Sc2OIBr (C2/m)

Sc2OIBr was built from Y2OBr2 (C2/m) by replacing 50% of the Br by I in an ordered pattern, then replacing Y by Sc.

Method
We optimised the atoms and lattice with plane-wave r2SCAN+D3(BJ) in VASP, keeping the symmetry. We then ran the hybrid HSE06+D3(BJ) (VASP) on the result. For comparison we relaxed it with rev-vdW-DF2 (VASP).

Computing times, on virtual CPUs of a shared Intel Xeon server
Method | k-points | One run
r2SCAN+D3(BJ) (VASP) | 8×5×8 | 4.1 min on 8 CPUs
rev-vdW-DF2 (VASP) | 8×5×8 | 2.4 min on 12 CPUs
HSE06+D3(BJ) (VASP) | 5×3×5 | 46 min on 16 CPUs
One run is the wall time to compute the 10-atom cell from scratch, at fixed geometry with those k-points, plus any analysis of its bands, orbitals and charges, which differs between methods.

Spin-orbit coupling is left out of the properties listed below, though the crystal holds I. The formation energy's elemental references include the Br2 molecule and the I2 molecule.

Properties
Property | Method and value
Band gap (eV) | r2SCAN+D3(BJ) gives 0.22, HSE06+D3(BJ) gives 0.62, rev-vdW-DF2 gives 0.05
Formation energy (eV/atom) | r2SCAN+D3(BJ) gives −2.331, rev-vdW-DF2 gives −2.214
Volume per atom (Å³) | r2SCAN+D3(BJ) gives 23.54, rev-vdW-DF2 gives 23.44

The r2SCAN+D3(BJ) gap is so narrow that the bands may be crossed or inverted.

Structure
The crystal is monoclinic, C2/m (No. 12), with a = 19.769 Å, b = 3.734 Å, c = 6.397 Å, β = 94.3°. Its sites are O 4i (0.2112, 0, 0.083); I 4i (0.0848, 0, 0.713); Br 4i (0.5923, 0, 0.223); Sc 4i (0.1831, 0, 0.387), 4i (0.3147, 0, 0.080).